Relaxed structures: Fe5Ge

One point defect at a time was put into Fe5Ge: Fe vacancy (next to 11 Fe and 3 Ge); Ge vacancy; Fe-on-Ge antisite. The perfect cell has 36 atoms. Its lattice was held, and the atoms relaxed.

A neutral Fe vacancy (next to 11 Fe and 3 Ge) in Fe5Ge (P-3m1), 36-atom cell, spin-polarized, relaxed in r2SCAN:
{"group": "P31m", "cell": {"a": 7.048, "c": 10.008}, "sites": [["Fe", "1a", 0, 0, 0.1576], ["Fe", "1a", 0, 0, 0.4165], ["Fe", "1a", 0, 0, 0.9088], ["Fe", "2b", "1/3", "2/3", 0.1603], ["Fe", "2b", "1/3", "2/3", 0.4133], ["Fe", "2b", "1/3", "2/3", 0.6601], ["Fe", "2b", "1/3", "2/3", 0.9151], ["Fe", "3c", 0, 0.3204, 0.5891], ["Fe", "3c", 0, 0.3307, 0.3425], ["Fe", "3c", 0, 0.3357, 0.0868], ["Fe", "3c", 0, 0.3422, 0.8411], ["Fe", "3c", 0, 0.6569, 0.4993], ["Fe", "3c", 0, 0.6701, 0.9978], ["Ge", "3c", 0, 0.6651, 0.2488], ["Ge", "3c", 0, 0.6866, 0.7469]]}

A neutral Fe vacancy (next to 11 Fe and 3 Ge) in Fe5Ge (P-3m1), 36-atom cell, spin-polarized, relaxed in PBEsol:
{"group": "P31m", "cell": {"a": 6.885, "c": 9.753}, "sites": [["Fe", "1a", 0, 0, 0.0912], ["Fe", "1a", 0, 0, 0.5778], ["Fe", "1a", 0, 0, 0.84], ["Fe", "2b", "1/3", "2/3", 0.082], ["Fe", "2b", "1/3", "2/3", 0.3351], ["Fe", "2b", "1/3", "2/3", 0.5821], ["Fe", "2b", "1/3", "2/3", 0.8366], ["Fe", "3c", 0, 0.3305, 0.0026], ["Fe", "3c", 0, 0.3373, 0.5], ["Fe", "3c", 0, 0.6553, 0.162], ["Fe", "3c", 0, 0.6654, 0.916], ["Fe", "3c", 0, 0.6681, 0.6607], ["Fe", "3c", 0, 0.6747, 0.4144], ["Ge", "3c", 0, 0.3116, 0.2553], ["Ge", "3c", 0, 0.333, 0.7497]]}

A neutral Ge vacancy in Fe5Ge (P-3m1), 36-atom cell, spin-polarized, relaxed in r2SCAN:
{"group": "P-31m", "cell": {"a": 7.048, "c": 10.008}, "sites": [["Fe", "2e", 0, 0, 0.265], ["Fe", "4h", "1/3", "2/3", 0.2507], ["Fe", "6k", 0, 0.3137, 0.4148], ["Fe", "6k", 0, 0.3305, 0.1642], ["Fe", "6k", 0, 0.3337, 0.9107], ["Fe", "6k", 0, 0.3424, 0.6654], ["Ge", "1a", 0, 0, 0], ["Ge", "2c", "1/3", "2/3", 0], ["Ge", "2d", "1/3", "2/3", 0.5]]}

A neutral Ge vacancy in Fe5Ge (P-3m1), 36-atom cell, spin-polarized, relaxed in PBEsol:
{"group": "P-31m", "cell": {"a": 6.885, "c": 9.753}, "sites": [["Fe", "2e", 0, 0, 0.2365], ["Fe", "4h", "1/3", "2/3", 0.2499], ["Fe", "6k", 0, 0.3171, 0.9172], ["Fe", "6k", 0, 0.3304, 0.668], ["Fe", "6k", 0, 0.3336, 0.4122], ["Fe", "6k", 0, 0.34, 0.1665], ["Ge", "1b", 0, 0, 0.5], ["Ge", "2c", "1/3", "2/3", 0], ["Ge", "2d", "1/3", "2/3", 0.5]]}

A neutral Fe-on-Ge antisite in Fe5Ge (P-3m1), 36-atom cell, spin-polarized, relaxed in r2SCAN:
{"group": "P-31m", "cell": {"a": 7.048, "c": 10.008}, "sites": [["Fe", "1b", 0, 0, 0.5], ["Fe", "2e", 0, 0, 0.2539], ["Fe", "4h", "1/3", "2/3", 0.2505], ["Fe", "6k", 0, 0.328, 0.4123], ["Fe", "6k", 0, 0.3323, 0.1636], ["Fe", "6k", 0, 0.3335, 0.9099], ["Fe", "6k", 0, 0.3365, 0.6646], ["Ge", "1a", 0, 0, 0], ["Ge", "2c", "1/3", "2/3", 0], ["Ge", "2d", "1/3", "2/3", 0.5]]}

A neutral Fe-on-Ge antisite in Fe5Ge (P-3m1), 36-atom cell, spin-polarized, relaxed in PBEsol:
{"group": "P-31m", "cell": {"a": 6.885, "c": 9.753}, "sites": [["Fe", "1a", 0, 0, 0], ["Fe", "2e", 0, 0, 0.2466], ["Fe", "4h", "1/3", "2/3", 0.2502], ["Fe", "6k", 0, 0.3287, 0.914], ["Fe", "6k", 0, 0.3322, 0.6666], ["Fe", "6k", 0, 0.3336, 0.4124], ["Fe", "6k", 0, 0.3342, 0.166], ["Ge", "1b", 0, 0, 0.5], ["Ge", "2c", "1/3", "2/3", 0], ["Ge", "2d", "1/3", "2/3", 0.5]]}
